Trigonal Zn8S6SeTe from first principles

Zn8S6SeTe was modelled from Cd8S6SeTe (R3m; itself made from CdS by substitution) by replacing Cd by Zn.

We optimised the atoms and lattice with plane-wave r2SCAN in our DFT code, keeping the symmetry. We then ran the hybrid HSE06 (our DFT code) on the result.

Computing times, on virtual CPUs of a shared AMD EPYC server
Method | k-points | One run
r2SCAN (our DFT code) | 8×8×8 | 3.5 min on 2 CPUs
HSE06 (our DFT code) | 5×5×5 | 68 s on 8 CPUs
HSEsol (our DFT code) | 5×5×5 | 81 s on 8 CPUs
One run is the wall time to compute the 16-atom cell from scratch, at fixed geometry with those k-points, plus any analysis of its bands, orbitals and charges, which differs between methods.

Spin-orbit coupling is left out of the properties listed below, though the crystal holds Te. The formation energy's elemental references include the S8 molecule. For the thermal conductivity, force constants were fitted to randomly displaced supercells, with k-meshes of their own, for the phonons' Boltzmann equation with three-phonon, four-phonon and isotope scattering. The crystal is perfect, ordered and at its 0 K volume, and conduction and scattering by electrons are left out. With r2SCAN or PBEsol, half of about 90 measured crystals came within a fifth and nine in ten within a factor of 2, not counting the softest and most anharmonic, for which no value is given. A random alloy can conduct several times less than an ordered one, and tens of times less if its masses differ widely. A learned potential lacks long-range dipole forces, and is typically 10 to 25% from DFT.

The crystal is trigonal (R3m). Its primitive cell in POSCAR format:
Zn8S6SeTe
1.0
-1.9503 3.3781 0
1.9503 3.3781 0
-1.9503 -1.126 -25.4976
S Se Zn Te
6 1 8 1
Direct
0.4099 0.1803 0.7704
0.7833 0.4334 0.6501
0.1567 0.6865 0.5298
0.5302 0.9396 0.4095
0.9036 0.1928 0.2892
0.2771 0.4459 0.1688
0.0345 0.931 0.8965
0.0028 0.9943 0.9915
0.3794 0.2412 0.8618
0.7527 0.4945 0.7418
0.1262 0.7476 0.6215
0.4996 0.0008 0.5011
0.8731 0.2539 0.3808
0.2465 0.507 0.2605
0.62 0.76 0.14
0.6544 0.6912 0.0367

Property | Method and value
Band gap (eV) | r2SCAN gives 0.64, HSE06 gives 1.11
Formation energy (eV/atom) | r2SCAN gives −0.886
Volume per atom (Å³) | r2SCAN gives 21.00
Mean lattice thermal conductivity at 300 K (W/(m K)) | r2SCAN gives 11.14

In r2SCAN the gap is direct; the valence edge is mainly Te p; the conduction edge is mainly Zn s and S s. Local-orbital LDA in the program CP2K disagrees on the band gap, giving 0.00 eV. PBEsol in our DFT code disagrees on the band gap, giving 0.12 eV.

At 0 K, r2SCAN finds no imaginary vibration at the zone centre.